Relaxed structures: Ba2MnAs2O8

In Ba2MnAs2O8, one As atom in 4 was replaced by Sn, Sb or Bi. All runs used one cell of 26 atoms, in which the atoms and the lattice relaxed.

Ba2MnAs2O8 (P-1), spin-polarized, relaxed in HISS:
{"group": "P-1", "cell": {"a": 5.369, "b": 5.897, "c": 7.128, "alpha": 74.52, "beta": 82.7, "gamma": 74.74}, "sites": [["As", "2i", 0.3617, 0.1159, 0.2415], ["Ba", "2i", 0.2436, 0.5256, 0.6908], ["Mn", "1a", 0, 0, 0], ["O", "2i", 0.1691, 0.2549, 0.0525], ["O", "2i", 0.265, 0.2903, 0.3996], ["O", "2i", 0.312, 0.8373, 0.3123], ["O", "2i", 0.33, 0.8784, 0.8285]]}

Sn substituting for As in Ba2MnAs2O8 (P-1), 1 in 4, spin-polarized, relaxed in HSE06:
26
Lattice="-3.7282 5.8406 -0.0174 -0.9459 -4.0106 6.7112 6.9137 6.0724 -0.0766" pbc="T T T"
Mn 1.672 5.989 -0.02
O 2.895 7.467 0.113
Mn -3.523 5.602 0.305
O 1.203 1.52 0.354
O 0.44 7.002 0.881
O 5.406 6.907 1.202
As 3.783 7.078 1.551
Ba -0.312 3.106 1.883
O 3.04 5.61 1.935
Sn -1.287 6.814 1.855
Ba 4.858 3.537 1.96
O -2.236 5.101 1.982
O 3.514 8.341 2.604
O 2.214 2.708 2.74
O -0.089 6.005 3.664
O -1.358 -0.572 4.058
O -0.942 2.236 4.466
Ba 2.484 4.699 4.473
O 4.24 2.704 4.739
Ba -2.734 4.245 4.747
As -1.528 0.771 5.043
As 3.628 1.192 5.044
O -3.12 0.756 5.563
O 2.029 1 5.628
O 0.937 6.3 6.167
O -0.474 0.507 6.402

Sn substituting for As in Ba2MnAs2O8 (P-1), 1 in 4, spin-polarized, relaxed in PBEsol:
26
Lattice="-3.7161 5.7803 -0.0342 -0.9258 -3.9779 6.6828 6.8393 5.9771 -0.0933" pbc="T T T"
Mn 1.637 5.923 -0.06
O 2.874 7.394 0.087
Mn -3.527 5.544 0.298
O 1.143 1.487 0.365
O 0.402 6.956 0.819
O 5.395 6.753 1.191
As 3.751 6.96 1.541
Sn -1.299 6.713 1.849
Ba -0.319 3.08 1.895
Ba 4.843 3.493 1.918
O -2.295 5.001 1.942
O 2.963 5.488 1.898
O 3.501 8.232 2.616
O 2.184 2.676 2.753
O -0.085 5.874 3.587
O -1.416 -0.6 4.016
O -0.891 2.235 4.437
Ba 2.47 4.626 4.434
O 4.255 2.672 4.679
Ba -2.764 4.169 4.726
As -1.537 0.771 5.002
As 3.613 1.158 4.99
O -3.149 0.817 5.527
O 1.998 0.936 5.572
O 0.945 6.201 6.116
O -0.479 0.452 6.368

Sn substituting for As in Ba2MnAs2O8 (P-1), 1 in 4, spin-polarized, relaxed in r2SCAN:
26
Lattice="-3.749 5.8249 -0.0348 -0.9016 -3.988 6.7533 6.8056 5.9627 -0.0918" pbc="T T T"
Mn 1.598 5.941 -0.058
O 2.84 7.414 0.121
Mn -3.575 5.596 0.272
O 1.154 1.521 0.389
O 0.357 6.95 0.845
O 5.326 6.728 1.217
As 3.7 6.955 1.563
Ba -0.334 3.112 1.92
Ba 4.84 3.492 1.943
O -2.334 5.041 1.948
O 2.909 5.497 1.91
Sn -1.352 6.751 1.863
O 3.478 8.213 2.642
O 2.207 2.658 2.785
O -0.154 5.917 3.632
O -1.417 -0.567 4.072
O -0.86 2.243 4.499
Ba 2.454 4.616 4.49
O 4.267 2.631 4.757
Ba -2.785 4.185 4.785
As 3.603 1.129 5.038
As -1.525 0.794 5.053
O -3.128 0.88 5.552
O 1.994 0.966 5.618
O 0.87 6.187 6.148
O -0.496 0.463 6.42

Sn substituting for As in Ba2MnAs2O8 (P-1), 1 in 4, spin-polarized, relaxed in r2SCAN+rVV10:
26
Lattice="-3.7571 5.7859 -0.0367 -0.8532 -3.9312 6.7637 6.6793 5.8319 -0.0866" pbc="T T T"
O 2.782 7.325 0.142
Mn -3.606 5.568 0.241
O 1.132 1.528 0.411
O 0.3 6.866 0.855
O 5.229 6.562 1.249
As 3.605 6.813 1.585
Ba -0.337 3.105 1.948
O -2.4 4.962 1.924
O 2.79 5.36 1.892
Sn -1.405 6.665 1.871
Ba 4.801 3.425 1.955
O 3.404 8.047 2.692
O 2.186 2.583 2.84
O -0.211 5.816 3.623
O -1.433 -0.524 4.06
O -0.802 2.273 4.536
Ba 2.394 4.527 4.506
O 4.269 2.566 4.774
Ba -2.816 4.145 4.801
As -1.517 0.831 5.049
As 3.559 1.077 5.026
O -3.122 0.972 5.523
O 1.945 0.954 5.59
O 0.783 6.069 6.144
O -0.524 0.451 6.424
Mn 0.671 1.937 6.691

Sn substituting for As in Ba2MnAs2O8 (P-1), 1 in 4, spin-polarized, relaxed in HISS:
26
Lattice="-3.7211 5.8134 -0.0213 -0.9315 -3.9885 6.6782 6.8732 6.0268 -0.0743" pbc="T T T"
Mn 1.655 5.949 -0.027
O 2.876 7.421 0.128
Mn -3.532 5.586 0.295
O 1.21 1.522 0.362
O 0.428 6.934 0.888
O 5.368 6.86 1.193
As 3.76 7.026 1.546
Sn -1.291 6.776 1.841
Ba -0.304 3.106 1.884
O 3.023 5.567 1.916
Ba 4.84 3.507 1.969
O -2.242 5.083 1.974
O 3.501 8.265 2.608
O 2.215 2.671 2.749
O -0.102 5.972 3.636
O -1.381 -0.551 4.021
O -0.933 2.227 4.444
Ba 2.476 4.665 4.454
O 4.233 2.667 4.721
Ba -2.739 4.224 4.699
As -1.526 0.776 5.01
As 3.612 1.169 5.014
O -3.101 0.777 5.535
O 2.023 1.005 5.587
O 0.907 6.25 6.129
O -0.475 0.498 6.346
